Relaxed structures: LuCo4B

In LuCo4B, the spins of the Co atoms were started parallel, alternating in sign from one plane of Co to the next, or absent. The atoms, the lattice and the sizes of the moments relaxed in each state.

LuCo4B (P6/mmm), spins ferromagnetic, unstable to distortion according to a learned potential, relaxed in PBEsol (VASP):
{"group": "P6/mmm", "cell": {"a": 4.871, "c": 6.754}, "sites": [["B", "2d", "1/3", "2/3", 0.5], ["Co", "2c", "1/3", "2/3", 0], ["Co", "6i", 0, 0.5, 0.2855], ["Lu", "1a", 0, 0, 0], ["Lu", "1b", 0, 0, 0.5]]}

LuCo4B (P6/mmm), no spin, relaxed in PBEsol (VASP):
{"group": "P6/mmm", "cell": {"a": 4.82, "c": 6.777}, "sites": [["B", "2d", "1/3", "2/3", 0.5], ["Co", "2c", "1/3", "2/3", 0], ["Co", "6i", 0, 0.5, 0.2814], ["Lu", "1a", 0, 0, 0], ["Lu", "1b", 0, 0, 0.5]]}
